Relaxed structures: Pt2GeSi

Films of Pt2GeSi with (010) faces were cut to different thicknesses. Each has the bulk's composition, and bare surfaces. Indices refer to the conventional cell of the ordered crystal (Pmc21). The in-plane lattice was held at the bulk's, and all atoms relaxed.

The (010) surface of Pt2GeSi (Pmc21), 12.1 Å film, relaxed in PBE (VASP):
16
Lattice="5.7425 0 0 0 3.6996 0 0 0 24.3135" pbc="T T F"
Pt 2.941 0 6.819
Ge 4.675 1.85 6.831
Si 0.885 0 7.938
Pt 2.974 1.85 8.925
Pt 0.073 1.85 9.318
Si 3.933 0 10.123
Ge 1.791 1.85 11.173
Pt 5.698 0 11.726
Pt 2.827 0 12.588
Ge 4.662 1.85 13.141
Si 1.062 0 14.191
Pt 2.944 1.85 14.996
Pt 0.103 1.85 15.388
Si 3.756 0 16.375
Pt 0.07 0 17.495
Ge 1.804 1.85 17.482
